Relaxed structures: Y2AsSb

In Y2AsSb, every Y atom was replaced by Sc, Er or Lu. Each began in the structure of Y2AsSb, and the atoms and the lattice relaxed within its symmetry.

Y2AsSb (R-3m), relaxed in PBEsol (VASP):
{"group": "R-3m", "cell": {"a": 4.176, "c": 20.733}, "sites": [["As", "3b", 0, 0, 0.5], ["Sb", "3a", 0, 0, 0], ["Y", "6c", 0, 0, 0.2441]]}

Y2AsSb (R-3m), relaxed in GAM (VASP):
{"group": "R-3m", "cell": {"a": 4.254, "c": 21.174}, "sites": [["As", "3b", 0, 0, 0.5], ["Sb", "3a", 0, 0, 0], ["Y", "6c", 0, 0, 0.2438]]}

Sc2AsSb (R-3m), relaxed in GAM (VASP):
{"group": "R-3m", "cell": {"a": 3.993, "c": 20.177}, "sites": [["As", "3b", 0, 0, 0.5], ["Sb", "3a", 0, 0, 0], ["Sc", "6c", 0, 0, 0.242]]}

Lu2AsSb (R-3m), relaxed in GAM (VASP):
{"group": "R-3m", "cell": {"a": 4.201, "c": 20.909}, "sites": [["As", "3b", 0, 0, 0.5], ["Lu", "6c", 0, 0, 0.2436], ["Sb", "3a", 0, 0, 0]]}

Lu2AsSb (R-3m), held on the lattice of Y2AsSb, relaxed in r2SCAN (VASP):
{"group": "R-3m", "cell": {"a": 4.239, "c": 20.989}, "sites": [["As", "3b", 0, 0, 0.5], ["Lu", "6c", 0, 0, 0.2443], ["Sb", "3a", 0, 0, 0]]}

Lu2AsSb (R-3m), held on the lattice of Y2AsSb, relaxed in PBEsol (VASP):
{"group": "R-3m", "cell": {"a": 4.176, "c": 20.732}, "sites": [["As", "3b", 0, 0, 0.5], ["Lu", "6c", 0, 0, 0.2439], ["Sb", "3a", 0, 0, 0]]}

Lu2AsSb (R-3m), held on the lattice of Y2AsSb, relaxed in GAM (VASP):
{"group": "R-3m", "cell": {"a": 4.254, "c": 21.173}, "sites": [["As", "3b", 0, 0, 0.5], ["Lu", "6c", 0, 0, 0.2437], ["Sb", "3a", 0, 0, 0]]}
